Relaxed structures from a DFT study of Ag on C's site in C (Fd-3m)

They can include metastable forms and reference structures, such as a clean host or a free molecule. Learned potentials proposed many of the starting structures, and made any amorphous part.

A periodic cell (C128), relaxed in DD-RSH-CAM:
128
Lattice="7.1195 -7.1195 0 7.1195 0 7.1195 0 -7.1195 7.1195" pbc="T T T"
C 6.675 -5.784 1.335
C 4.896 -4.005 1.335
C 3.116 -2.225 1.335
C 1.336 -0.445 1.335
C 7.564 -8.454 2.225
C 5.784 -6.675 2.225
C 4.004 -4.895 2.225
C 2.224 -3.115 2.225
C 6.675 -7.564 3.115
C 4.896 -5.785 3.115
C 8.455 -5.785 3.115
C 3.116 -4.005 3.115
C 6.675 -4.005 3.115
C 1.336 -2.225 3.115
C 4.896 -2.225 3.115
C 3.116 -0.445 3.115
C 7.564 -10.234 4.005
C 5.784 -8.454 4.005
C 9.343 -8.454 4.005
C 4.004 -6.675 4.005
C 7.564 -6.675 4.005
C 2.224 -4.895 4.005
C 5.784 -4.895 4.005
C 4.004 -3.115 4.005
C 6.675 -9.344 4.895
C 4.896 -7.564 4.895
C 8.455 -7.564 4.895
C 3.116 -5.785 4.895
C 6.675 -5.785 4.895
C 10.235 -5.785 4.895
C 1.336 -4.005 4.895
C 4.896 -4.005 4.895
C 8.455 -4.005 4.895
C 3.116 -2.225 4.895
C 6.675 -2.225 4.895
C 4.895 -0.445 4.895
C 7.564 -12.014 5.785
C 5.784 -10.234 5.785
C 9.343 -10.234 5.785
C 4.004 -8.454 5.785
C 7.564 -8.454 5.785
C 11.123 -8.454 5.785
C 2.224 -6.675 5.785
C 5.784 -6.675 5.785
C 9.343 -6.674 5.785
C 4.004 -4.895 5.785
C 7.564 -4.895 5.785
C 5.784 -3.115 5.785
C 6.675 -11.124 6.674
C 4.896 -9.344 6.674
C 8.455 -9.344 6.675
C 3.116 -7.564 6.674
C 6.675 -7.564 6.674
C 10.235 -7.564 6.675
C 1.336 -5.784 6.674
C 4.896 -5.785 6.675
C 8.455 -5.785 6.675
C 12.015 -5.785 6.675
C 3.116 -4.005 6.674
C 6.675 -4.005 6.675
C 10.235 -4.005 6.675
C 4.895 -2.225 6.675
C 8.455 -2.225 6.675
C 6.675 -0.445 6.675
C 7.564 -13.794 7.564
C 5.784 -12.014 7.564
C 9.343 -12.014 7.564
C 4.004 -10.234 7.564
C 7.564 -10.234 7.564
C 11.123 -10.234 7.564
C 2.224 -8.454 7.564
C 5.784 -8.454 7.564
C 9.344 -8.454 7.564
C 12.903 -8.454 7.564
C 4.004 -6.674 7.564
C 7.564 -6.675 7.564
C 11.123 -6.675 7.564
C 5.784 -4.895 7.564
C 9.343 -4.895 7.564
C 7.564 -3.115 7.564
C 8.455 -11.124 8.454
C 6.675 -9.344 8.454
C 10.235 -9.344 8.454
C 4.895 -7.564 8.454
C 8.455 -7.564 8.454
C 12.015 -7.564 8.454
C 3.116 -5.785 8.454
C 6.675 -5.785 8.454
C 10.235 -5.785 8.454
C 4.895 -4.005 8.454
C 8.455 -4.005 8.454
C 6.675 -2.225 8.454
C 9.343 -13.794 9.344
C 7.564 -12.014 9.344
C 11.123 -12.014 9.344
C 5.784 -10.234 9.344
C 9.343 -10.234 9.344
C 12.903 -10.234 9.344
C 4.004 -8.454 9.344
C 7.563 -8.454 9.344
C 11.123 -8.454 9.344
C 5.784 -6.675 9.344
C 9.343 -6.674 9.344
C 7.564 -4.895 9.344
C 10.235 -11.124 10.234
C 8.455 -9.344 10.234
C 12.015 -9.344 10.234
C 6.675 -7.564 10.234
C 10.235 -7.564 10.234
C 4.896 -5.785 10.234
C 8.455 -5.785 10.234
C 6.675 -4.005 10.234
C 11.123 -13.794 11.124
C 9.343 -12.014 11.124
C 12.903 -12.014 11.124
C 7.564 -10.234 11.124
C 11.123 -10.234 11.124
C 5.784 -8.454 11.124
C 9.343 -8.454 11.124
C 7.564 -6.675 11.124
C 12.015 -11.124 12.014
C 10.235 -9.344 12.014
C 8.455 -7.564 12.014
C 6.675 -5.785 12.014
C 12.903 -13.794 12.904
C 11.123 -12.014 12.904
C 9.343 -10.234 12.904
C 7.564 -8.454 12.904

A periodic cell (AgC127, charge +2, net moment 1 μB), relaxed in DD-RSH-CAM:
128
Lattice="7.1195 -7.1195 0 7.1195 0 7.1195 0 -7.1195 7.1195" pbc="T T T"
C 4.876 -3.977 1.349
C 3.146 -2.253 1.353
C 6.488 -5.595 1.525
C 1.528 -0.68 1.58
C 4.001 -4.89 2.231
C 2.23 -3.126 2.236
C 7.577 -8.505 2.285
C 5.765 -6.667 2.257
C 6.683 -7.564 3.139
C 4.877 -5.773 3.143
C 8.457 -5.789 3.135
C 3.122 -4.003 3.116
C 6.663 -3.977 3.143
C 4.899 -2.221 3.118
C 1.343 -2.259 3.157
C 3.146 -0.454 3.152
C 7.566 -10.23 4.008
C 5.782 -8.453 4.015
C 9.35 -8.458 4.024
C 4.009 -6.672 4.005
C 7.566 -6.673 4.021
C 2.231 -4.883 3.992
C 5.784 -4.889 4.02
C 4.008 -3.111 4.008
C 6.68 -9.339 4.9
C 4.897 -7.559 4.901
C 8.46 -7.563 4.907
C 3.146 -5.768 4.865
C 6.678 -5.782 4.905
C 10.238 -5.783 4.901
C 1.343 -3.963 4.859
C 4.899 -4.001 4.899
C 8.458 -4.003 4.901
C 3.121 -2.219 4.901
C 6.663 -2.244 4.874
C 4.877 -0.449 4.874
C 7.577 -11.955 5.732
C 2.256 -6.652 5.747
C 5.782 -10.225 5.786
C 9.349 -10.215 5.781
C 11.121 -8.452 5.786
C 4.003 -8.449 5.789
C 7.564 -8.448 5.791
C 5.786 -6.671 5.791
C 9.346 -6.67 5.792
C 4.018 -4.887 5.783
C 7.567 -4.893 5.791
C 5.784 -3.122 5.786
C 1.528 -5.541 6.437
C 6.488 -0.627 6.492
C 6.684 -11.102 6.674
C 4.897 -9.338 6.679
C 8.46 -9.332 6.677
C 3.121 -7.554 6.684
C 6.677 -7.559 6.68
C 10.234 -7.561 6.678
C 4.9 -5.78 6.678
C 8.457 -5.782 6.68
C 12.008 -5.786 6.683
C 3.146 -3.969 6.663
C 6.677 -4.007 6.679
C 10.238 -4.003 6.68
C 4.876 -2.245 6.668
C 8.456 -2.236 6.687
Ag 7.632 -13.79 7.568
C 5.766 -11.983 7.57
C 9.375 -11.971 7.551
C 4.009 -10.234 7.566
C 7.566 -10.219 7.565
C 11.129 -10.227 7.57
C 2.255 -8.489 7.585
C 12.885 -8.477 7.567
C 5.786 -8.448 7.567
C 9.345 -8.448 7.569
C 4.009 -6.671 7.568
C 7.565 -6.671 7.568
C 11.119 -6.671 7.568
C 5.786 -4.893 7.569
C 9.345 -4.894 7.567
C 7.566 -3.123 7.571
C 8.456 -11.105 8.449
C 6.678 -9.334 8.457
C 10.238 -9.338 8.456
C 4.901 -7.561 8.458
C 8.457 -7.559 8.457
C 12.008 -7.555 8.454
C 3.121 -5.788 8.452
C 6.677 -5.782 8.457
C 10.234 -5.78 8.458
C 4.896 -4.004 8.457
C 8.46 -4.009 8.46
C 6.684 -2.239 8.462
C 11.123 -12.012 9.347
C 5.784 -10.22 9.35
C 9.347 -10.227 9.347
C 12.902 -10.236 9.35
C 11.124 -8.45 9.348
C 7.566 -8.448 9.346
C 5.785 -6.67 9.345
C 9.345 -6.671 9.345
C 7.564 -4.893 9.345
C 9.376 -13.809 9.389
C 7.569 -11.987 9.372
C 4.018 -8.455 9.353
C 10.235 -11.121 10.237
C 8.458 -9.338 10.235
C 12.017 -9.34 10.237
C 6.677 -7.56 10.231
C 10.238 -7.558 10.235
C 4.896 -5.782 10.235
C 8.46 -5.778 10.229
C 6.68 -4.002 10.236
C 11.129 -13.789 11.131
C 9.347 -12.011 11.132
C 12.902 -12.008 11.121
C 7.574 -10.23 11.128
C 11.125 -10.23 11.128
C 5.783 -8.453 11.116
C 9.347 -8.45 11.123
C 7.566 -6.668 11.115
C 12.016 -11.121 12.018
C 10.235 -9.34 12.019
C 8.457 -7.552 12.001
C 6.683 -5.777 11.997
C 12.885 -13.794 12.879
C 11.124 -12.011 12.908
C 9.346 -10.234 12.909
C 7.569 -8.473 12.884

A periodic cell (AgC127, charge +1, net moment 2 μB), relaxed in DD-RSH-CAM:
128
Lattice="7.1195 -7.1195 0 7.1195 0 7.1195 0 -7.1195 7.1195" pbc="T T T"
C 4.867 -3.981 1.334
C 3.148 -2.256 1.336
C 6.464 -5.617 1.502
C 1.552 -0.67 1.557
C 3.992 -4.893 2.225
C 2.227 -3.126 2.227
C 7.583 -8.497 2.266
C 5.743 -6.666 2.255
C 6.679 -7.565 3.122
C 4.866 -5.785 3.138
C 8.454 -5.796 3.12
C 3.114 -4.006 3.111
C 6.662 -3.986 3.132
C 1.334 -2.256 3.144
C 4.898 -2.225 3.112
C 3.148 -0.449 3.144
C 7.566 -10.235 4.002
C 5.783 -8.456 4.004
C 9.346 -8.459 4.014
C 4.005 -6.676 3.999
C 7.562 -6.677 4.008
C 2.227 -4.891 3.99
C 5.779 -4.896 4.011
C 4.004 -3.115 4.003
C 6.676 -9.345 4.893
C 4.897 -7.565 4.893
C 8.454 -7.566 4.897
C 3.148 -5.782 4.86
C 6.675 -5.785 4.896
C 10.231 -5.785 4.893
C 1.334 -3.974 4.861
C 4.898 -4.005 4.893
C 8.454 -4.007 4.894
C 3.114 -2.224 4.894
C 6.663 -2.243 4.874
C 4.868 -0.446 4.869
C 7.583 -11.972 5.738
C 2.269 -6.656 5.739
C 5.783 -10.234 5.782
C 9.346 -10.223 5.778
C 4.007 -8.455 5.782
C 7.562 -8.454 5.783
C 11.112 -8.456 5.78
C 5.785 -6.676 5.783
C 9.339 -6.675 5.783
C 4.018 -4.891 5.777
C 7.563 -4.896 5.784
C 5.78 -3.122 5.783
C 1.552 -5.564 6.444
C 6.473 -0.609 6.507
C 6.68 -11.117 6.672
C 4.897 -9.345 6.672
C 8.454 -9.341 6.671
C 3.129 -7.561 6.675
C 6.676 -7.565 6.672
C 10.227 -7.565 6.672
C 4.902 -5.784 6.672
C 8.453 -5.785 6.673
C 11.995 -5.786 6.673
C 3.147 -3.975 6.668
C 6.675 -4.008 6.673
C 10.231 -4.005 6.673
C 4.868 -2.248 6.671
C 8.454 -2.232 6.683
C 9.386 -11.975 7.543
Ag 7.621 -13.789 7.567
C 5.744 -11.984 7.57
C 4.005 -10.238 7.56
C 7.562 -10.23 7.56
C 11.125 -10.231 7.564
C 2.268 -8.495 7.58
C 5.785 -8.454 7.561
C 9.339 -8.454 7.562
C 12.866 -8.482 7.555
C 4.013 -6.675 7.562
C 7.562 -6.675 7.562
C 11.111 -6.675 7.562
C 5.785 -4.896 7.563
C 9.339 -4.896 7.562
C 7.562 -3.12 7.564
C 8.453 -11.118 8.441
C 3.129 -5.789 8.449
C 6.675 -9.342 8.451
C 10.231 -9.344 8.451
C 4.902 -7.565 8.453
C 8.453 -7.564 8.451
C 11.995 -7.563 8.452
C 6.676 -5.785 8.452
C 10.227 -5.785 8.452
C 4.897 -4.005 8.452
C 8.455 -4.009 8.453
C 6.68 -2.233 8.453
C 11.126 -12.015 9.342
C 5.779 -10.227 9.341
C 9.34 -10.236 9.341
C 12.902 -10.236 9.342
C 4.018 -8.459 9.346
C 7.563 -8.454 9.34
C 11.116 -8.457 9.344
C 5.785 -6.674 9.341
C 9.339 -6.675 9.341
C 7.562 -4.896 9.341
C 9.388 -13.814 9.383
C 7.556 -12.001 9.356
C 10.233 -11.126 10.231
C 8.454 -9.343 10.23
C 12.014 -9.344 10.232
C 6.675 -7.564 10.228
C 10.231 -7.564 10.231
C 4.897 -5.785 10.231
C 8.455 -5.784 10.227
C 6.676 -4.005 10.231
C 11.125 -13.793 11.126
C 9.34 -12.015 11.121
C 12.902 -12.014 11.12
C 7.567 -10.234 11.122
C 11.121 -10.235 11.122
C 5.779 -8.454 11.114
C 9.341 -8.454 11.122
C 7.563 -6.673 11.116
C 12.014 -11.125 12.012
C 10.233 -9.343 12.013
C 8.454 -7.554 12.003
C 6.68 -5.785 12.002
C 12.865 -13.802 12.872
C 11.116 -12.013 12.9
C 9.341 -10.234 12.902
C 7.558 -8.467 12.889

A periodic cell (AgC127, charge -1, net moment 2 μB), relaxed in DD-RSH-CAM:
128
Lattice="7.1195 -7.1195 0 7.1195 0 7.1195 0 -7.1195 7.1195" pbc="T T T"
C 4.875 -3.983 1.326
C 3.142 -2.255 1.329
C 6.489 -5.608 1.514
C 1.516 -0.679 1.571
C 3.999 -4.894 2.224
C 2.226 -3.127 2.228
C 7.588 -8.509 2.279
C 5.756 -6.658 2.254
C 6.679 -7.569 3.123
C 4.875 -5.793 3.135
C 8.454 -5.792 3.121
C 3.116 -4.009 3.109
C 6.68 -3.982 3.136
C 4.898 -2.223 3.111
C 3.143 -0.441 3.144
C 1.325 -2.262 3.15
C 7.569 -10.235 4.002
C 5.783 -8.454 4.007
C 9.345 -8.46 4.015
C 4.006 -6.671 3.998
C 7.562 -6.677 4.008
C 2.226 -4.889 3.99
C 5.782 -4.894 4.01
C 4.004 -3.115 4.002
C 6.675 -9.344 4.893
C 4.893 -7.564 4.895
C 8.455 -7.566 4.898
C 3.143 -5.789 4.861
C 6.675 -5.786 4.897
C 10.236 -5.786 4.894
C 1.325 -3.968 4.855
C 4.898 -4.007 4.894
C 8.456 -4.007 4.894
C 3.116 -2.221 4.896
C 6.68 -2.248 4.869
C 4.875 -0.437 4.87
C 7.589 -11.96 5.726
C 2.252 -6.638 5.738
C 5.783 -10.231 5.784
C 9.345 -10.222 5.777
C 3.997 -8.45 5.787
C 7.562 -8.453 5.785
C 11.119 -8.455 5.781
C 5.782 -6.675 5.785
C 9.343 -6.675 5.785
C 4.011 -4.891 5.778
C 7.563 -4.896 5.784
C 5.782 -3.122 5.781
C 1.516 -5.551 6.434
C 6.489 -0.623 6.491
C 6.68 -11.116 6.668
C 4.893 -9.343 6.673
C 8.455 -9.34 6.671
C 3.109 -7.558 6.678
C 6.673 -7.564 6.673
C 10.234 -7.564 6.673
C 4.895 -5.785 6.672
C 8.455 -5.785 6.673
C 12.014 -5.788 6.675
C 3.142 -3.975 6.676
C 6.675 -4.009 6.674
C 10.236 -4.007 6.673
C 4.875 -2.247 6.679
C 8.453 -2.232 6.679
C 9.371 -11.972 7.526
C 12.877 -8.484 7.545
Ag 7.644 -13.794 7.562
C 5.757 -11.985 7.579
C 4.006 -10.239 7.566
C 7.562 -10.23 7.56
C 11.126 -10.23 7.558
C 2.251 -8.496 7.599
C 5.782 -8.453 7.562
C 9.343 -8.453 7.562
C 4 -6.675 7.562
C 7.562 -6.675 7.562
C 11.123 -6.675 7.562
C 5.782 -4.897 7.562
C 9.343 -4.897 7.562
C 7.562 -3.12 7.564
C 8.453 -11.117 8.445
C 12.014 -7.562 8.449
C 3.11 -5.792 8.446
C 6.675 -9.341 8.451
C 10.236 -9.343 8.451
C 4.895 -7.565 8.452
C 8.455 -7.564 8.451
C 6.673 -5.785 8.451
C 10.234 -5.785 8.451
C 4.893 -4.007 8.452
C 8.455 -4.01 8.453
C 6.68 -2.233 8.457
C 11.117 -12.019 9.338
C 5.782 -10.227 9.344
C 9.341 -10.233 9.339
C 12.902 -10.238 9.341
C 4.011 -8.458 9.346
C 7.563 -8.453 9.34
C 11.124 -8.453 9.34
C 5.782 -6.675 9.34
C 9.343 -6.675 9.34
C 7.562 -4.897 9.34
C 9.372 -13.831 9.387
C 7.547 -11.985 9.372
C 10.232 -11.126 10.23
C 8.456 -9.343 10.23
C 12.015 -9.345 10.232
C 6.675 -7.564 10.228
C 10.236 -7.564 10.23
C 4.893 -5.785 10.23
C 8.455 -5.784 10.226
C 6.675 -4.006 10.231
C 11.126 -13.798 11.126
C 9.341 -12.018 11.124
C 12.902 -12.015 11.117
C 7.564 -10.235 11.122
C 11.121 -10.234 11.122
C 5.782 -8.456 11.114
C 9.341 -8.451 11.12
C 7.562 -6.673 11.116
C 12.015 -11.125 12.012
C 10.232 -9.343 12.014
C 8.454 -7.558 12.003
C 6.679 -5.78 12.002
C 12.876 -13.811 12.87
C 11.124 -12.016 12.904
C 9.341 -10.236 12.905
C 7.547 -8.484 12.871

A periodic cell (AgC127, charge -2, net moment 1 μB), relaxed in DD-RSH-CAM:
128
Lattice="7.1195 -7.1195 0 7.1195 0 7.1195 0 -7.1195 7.1195" pbc="T T T"
C 4.868 -3.981 1.322
C 3.146 -2.255 1.322
C 6.457 -5.614 1.511
C 1.553 -0.662 1.556
C 3.992 -4.894 2.224
C 2.226 -3.123 2.226
C 7.602 -8.488 2.258
C 5.742 -6.654 2.256
C 6.681 -7.565 3.112
C 4.866 -5.795 3.138
C 8.454 -5.794 3.112
C 3.112 -4.008 3.11
C 6.68 -3.988 3.13
C 1.324 -2.254 3.142
C 4.898 -2.223 3.111
C 3.149 -0.434 3.145
C 7.573 -10.234 4.003
C 5.788 -8.452 4.002
C 9.346 -8.458 4.011
C 4.007 -6.673 3.997
C 7.562 -6.676 4.003
C 2.226 -4.892 3.994
C 5.78 -4.895 4.009
C 4.003 -3.115 4.002
C 6.677 -9.346 4.892
C 4.897 -7.566 4.892
C 8.454 -7.565 4.894
C 3.149 -5.795 4.86
C 6.675 -5.785 4.894
C 10.232 -5.784 4.891
C 1.324 -3.976 4.863
C 4.898 -4.007 4.894
C 8.454 -4.004 4.892
C 3.112 -2.222 4.895
C 6.68 -2.242 4.876
C 4.867 -0.435 4.867
C 7.602 -11.981 5.747
C 2.267 -6.638 5.742
C 5.788 -10.235 5.785
C 9.346 -10.226 5.779
C 7.564 -8.455 5.783
C 11.112 -8.456 5.781
C 4.004 -8.45 5.788
C 5.785 -6.676 5.783
C 9.339 -6.674 5.782
C 4.013 -4.891 5.779
C 7.563 -4.895 5.783
C 5.78 -3.121 5.782
C 1.553 -5.569 6.449
C 6.457 -0.616 6.495
C 6.681 -11.128 6.672
C 4.897 -9.345 6.672
C 8.454 -9.344 6.672
C 3.12 -7.56 6.678
C 6.676 -7.566 6.672
C 10.228 -7.563 6.673
C 4.9 -5.783 6.671
C 8.454 -5.784 6.672
C 12.005 -5.785 6.673
C 3.147 -3.975 6.682
C 6.676 -4.006 6.673
C 10.233 -4.004 6.672
C 4.868 -2.249 6.682
C 8.453 -2.223 6.682
C 9.385 -11.977 7.524
C 12.863 -8.484 7.54
Ag 7.613 -13.794 7.562
C 5.744 -11.985 7.585
C 4.007 -10.24 7.565
C 7.562 -10.237 7.561
C 11.126 -10.229 7.559
C 2.265 -8.492 7.6
C 5.785 -8.454 7.562
C 9.34 -8.456 7.562
C 4.011 -6.675 7.562
C 7.563 -6.675 7.562
C 11.117 -6.675 7.562
C 5.785 -4.895 7.562
C 9.34 -4.894 7.562
C 7.562 -3.113 7.564
C 8.453 -11.127 8.442
C 3.12 -5.79 8.447
C 6.676 -9.344 8.451
C 10.232 -9.346 8.453
C 4.9 -7.566 8.454
C 8.455 -7.566 8.453
C 12.005 -7.564 8.451
C 6.676 -5.784 8.452
C 10.229 -5.786 8.451
C 4.897 -4.004 8.453
C 8.454 -4.006 8.453
C 6.68 -2.222 8.453
C 11.124 -12.019 9.337
C 5.78 -10.229 9.342
C 9.338 -10.239 9.339
C 12.907 -10.234 9.34
C 4.012 -8.458 9.346
C 7.562 -8.455 9.341
C 11.12 -8.454 9.341
C 5.786 -6.674 9.341
C 9.34 -6.675 9.343
C 7.564 -4.895 9.342
C 9.386 -13.831 9.382
C 7.538 -11.999 9.359
C 10.234 -11.127 10.229
C 8.454 -9.345 10.232
C 12.016 -9.344 10.232
C 6.675 -7.564 10.23
C 10.233 -7.566 10.233
C 4.897 -5.784 10.232
C 8.454 -5.784 10.23
C 6.678 -4.004 10.233
C 11.126 -13.797 11.127
C 9.338 -12.017 11.119
C 12.907 -12.017 11.121
C 7.559 -10.234 11.122
C 11.122 -10.235 11.122
C 5.78 -8.455 11.116
C 9.338 -8.451 11.126
C 7.562 -6.673 11.122
C 12.017 -11.125 12.013
C 10.235 -9.342 12.014
C 8.454 -7.555 12.012
C 6.681 -5.784 12.013
C 12.861 -13.815 12.868
C 11.119 -12.015 12.903
C 9.338 -10.23 12.905
C 7.539 -8.47 12.885

A periodic cell (AgC127, charge -3), relaxed in DD-RSH-CAM:
128
Lattice="7.1195 -7.1195 0 7.1195 0 7.1195 0 -7.1195 7.1195" pbc="T T T"
C 4.868 -3.977 1.32
C 3.141 -2.252 1.32
C 6.464 -5.579 1.54
C 1.547 -0.661 1.549
C 3.994 -4.894 2.224
C 2.224 -3.123 2.225
C 7.597 -8.484 2.252
C 5.753 -6.64 2.253
C 6.681 -7.559 3.109
C 4.868 -5.797 3.14
C 8.453 -5.788 3.112
C 3.112 -4.008 3.109
C 6.688 -3.978 3.139
C 1.323 -2.252 3.14
C 4.898 -2.221 3.109
C 3.141 -0.432 3.139
C 7.574 -10.235 4.003
C 5.79 -8.45 4
C 9.344 -8.457 4.01
C 4.003 -6.669 4.001
C 7.564 -6.673 4.002
C 2.224 -4.893 3.994
C 5.781 -4.894 4.01
C 4.002 -3.115 4.002
C 6.677 -9.345 4.891
C 4.895 -7.566 4.891
C 8.454 -7.564 4.894
C 3.142 -5.798 4.866
C 6.675 -5.786 4.896
C 10.237 -5.785 4.892
C 1.324 -3.978 4.865
C 4.898 -4.008 4.895
C 8.458 -4.004 4.892
C 6.688 -2.253 4.865
C 3.112 -2.222 4.896
C 4.868 -0.433 4.865
C 2.255 -6.638 5.75
C 7.598 -11.985 5.752
C 5.791 -10.237 5.787
C 9.344 -10.226 5.781
C 7.564 -8.454 5.782
C 11.114 -8.456 5.781
C 4.003 -8.449 5.788
C 5.783 -6.676 5.783
C 9.342 -6.674 5.782
C 4.011 -4.893 5.78
C 7.564 -4.896 5.782
C 5.781 -3.124 5.78
C 1.547 -5.569 6.456
C 6.464 -0.652 6.465
C 6.681 -11.128 6.678
C 4.896 -9.346 6.671
C 8.454 -9.342 6.673
C 3.115 -7.561 6.676
C 6.675 -7.565 6.672
C 10.232 -7.563 6.672
C 4.897 -5.785 6.673
C 8.456 -5.784 6.672
C 12.018 -5.789 6.676
C 3.142 -3.978 6.685
C 6.676 -4.008 6.672
C 10.237 -4.005 6.672
C 4.869 -2.253 6.685
C 8.453 -2.225 6.675
C 9.376 -11.981 7.525
C 12.871 -8.486 7.527
Ag 7.582 -13.794 7.562
C 5.751 -11.983 7.597
C 4.003 -10.235 7.567
C 7.564 -10.235 7.563
C 11.122 -10.232 7.557
C 2.256 -8.488 7.598
C 5.783 -8.454 7.562
C 9.344 -8.455 7.562
C 4.004 -6.675 7.563
C 7.564 -6.675 7.563
C 11.124 -6.675 7.562
C 5.784 -4.895 7.562
C 9.343 -4.896 7.562
C 7.564 -3.115 7.561
C 8.453 -11.126 8.45
C 12.018 -7.56 8.447
C 3.115 -5.787 8.449
C 6.68 -2.222 8.446
C 6.676 -9.342 8.451
C 10.237 -9.345 8.453
C 4.897 -7.564 8.453
C 8.457 -7.566 8.453
C 6.675 -5.784 8.453
C 10.232 -5.786 8.451
C 4.895 -4.004 8.453
C 8.454 -4.008 8.451
C 11.123 -12.019 9.338
C 5.781 -10.226 9.343
C 9.339 -10.236 9.337
C 12.909 -10.233 9.338
C 4.01 -8.456 9.344
C 7.564 -8.454 9.342
C 11.127 -8.449 9.337
C 5.784 -6.675 9.342
C 9.343 -6.675 9.342
C 7.564 -4.895 9.342
C 9.375 -13.83 9.374
C 7.527 -11.981 9.376
C 10.235 -11.126 10.23
C 8.458 -9.345 10.233
C 12.018 -9.343 10.23
C 6.676 -7.565 10.23
C 10.237 -7.565 10.232
C 4.896 -5.784 10.234
C 8.454 -5.786 10.229
C 6.676 -4.004 10.233
C 11.123 -13.801 11.123
C 9.34 -12.02 11.121
C 12.91 -12.019 11.124
C 7.564 -10.235 11.121
C 11.124 -10.235 11.122
C 5.781 -8.456 11.114
C 9.34 -8.449 11.124
C 7.564 -6.676 11.123
C 12.018 -11.126 12.014
C 10.236 -9.343 12.013
C 8.452 -7.562 12.013
C 6.681 -5.791 12.016
C 12.872 -13.829 12.872
C 11.126 -12.019 12.907
C 9.341 -10.232 12.907
C 7.527 -8.489 12.868

A periodic cell (AgC127, charge +3), relaxed in DD-RSH-CAM:
128
Lattice="7.1195 -7.1195 0 7.1195 0 7.1195 0 -7.1195 7.1195" pbc="T T T"
C 4.864 -3.974 1.353
C 3.144 -2.253 1.355
C 1.548 -0.648 1.536
C 6.464 -5.563 1.555
C 3.99 -4.89 2.229
C 2.226 -3.126 2.23
C 7.576 -8.486 2.256
C 5.753 -6.667 2.258
C 6.683 -7.56 3.131
C 4.864 -5.768 3.146
C 8.452 -5.791 3.131
C 3.114 -4.003 3.116
C 6.652 -3.974 3.146
C 1.347 -2.254 3.144
C 4.894 -2.224 3.115
C 3.144 -0.463 3.143
C 7.563 -10.235 4.005
C 5.783 -8.455 4.008
C 9.346 -8.459 4.016
C 4.002 -6.679 4.006
C 7.564 -6.674 4.017
C 2.226 -4.89 3.994
C 5.779 -4.892 4.019
C 4.004 -3.115 4.005
C 6.678 -9.342 4.896
C 4.898 -7.562 4.897
C 8.456 -7.566 4.902
C 3.142 -5.767 4.867
C 6.675 -5.784 4.903
C 10.234 -5.785 4.897
C 1.347 -3.977 4.867
C 4.894 -4.005 4.895
C 8.456 -4.007 4.897
C 6.652 -2.255 4.864
C 3.114 -2.225 4.894
C 4.864 -0.46 4.864
C 7.573 -11.983 5.754
C 5.784 -10.231 5.784
C 9.346 -10.223 5.779
C 4.008 -8.456 5.782
C 7.563 -8.453 5.787
C 11.11 -8.458 5.78
C 2.254 -6.672 5.758
C 5.786 -6.675 5.787
C 9.342 -6.674 5.786
C 4.015 -4.891 5.781
C 7.565 -4.896 5.787
C 5.779 -3.129 5.782
C 1.544 -5.582 6.474
C 6.464 -0.666 6.455
C 6.683 -11.107 6.68
C 4.898 -9.342 6.675
C 8.457 -9.338 6.674
C 3.134 -7.56 6.678
C 6.677 -7.563 6.676
C 10.228 -7.565 6.674
C 4.902 -5.784 6.674
C 8.455 -5.786 6.676
C 11.998 -5.79 6.679
C 3.142 -3.977 6.655
C 6.675 -4.012 6.674
C 10.234 -4.007 6.675
C 4.863 -2.256 6.656
C 8.452 -2.242 6.68
Ag 7.541 -13.795 7.566
C 5.755 -11.982 7.569
C 9.373 -11.988 7.564
C 4.003 -10.233 7.557
C 7.564 -10.222 7.565
C 11.122 -10.236 7.571
C 2.255 -8.48 7.565
C 5.786 -8.453 7.563
C 9.342 -8.452 7.566
C 12.874 -8.487 7.56
C 4.017 -6.675 7.565
C 7.564 -6.674 7.564
C 11.112 -6.674 7.564
C 5.786 -4.897 7.566
C 9.342 -4.896 7.564
C 7.564 -3.126 7.564
C 8.453 -11.106 8.45
C 11.999 -7.558 8.449
C 3.134 -5.789 8.45
C 6.675 -9.337 8.456
C 10.234 -9.342 8.453
C 4.903 -7.565 8.455
C 8.454 -7.562 8.453
C 6.677 -5.785 8.453
C 10.228 -5.783 8.455
C 4.898 -4.007 8.453
C 8.456 -4.012 8.456
C 6.683 -2.241 8.45
C 11.127 -12.013 9.346
C 5.778 -10.22 9.347
C 9.346 -10.23 9.346
C 12.903 -10.237 9.345
C 4.016 -8.457 9.348
C 7.565 -8.452 9.342
C 11.121 -8.455 9.346
C 5.786 -6.673 9.343
C 9.342 -6.675 9.342
C 7.563 -4.897 9.343
C 9.375 -13.797 9.37
C 7.566 -11.983 9.374
C 10.236 -11.124 10.234
C 8.455 -9.341 10.232
C 12.018 -9.343 10.233
C 6.675 -7.565 10.227
C 10.234 -7.562 10.232
C 4.898 -5.785 10.232
C 8.457 -5.784 10.228
C 6.678 -4.006 10.233
C 11.122 -13.788 11.123
C 9.345 -12.013 11.127
C 12.904 -12.013 11.122
C 7.574 -10.234 11.125
C 11.124 -10.233 11.123
C 5.778 -8.457 11.11
C 9.346 -8.456 11.12
C 7.564 -6.675 11.112
C 12.018 -11.123 12.013
C 10.235 -9.344 12.015
C 8.453 -7.559 11.997
C 6.683 -5.79 11.998
C 12.874 -13.801 12.872
C 11.122 -12.011 12.901
C 9.345 -10.237 12.903
C 7.566 -8.484 12.874
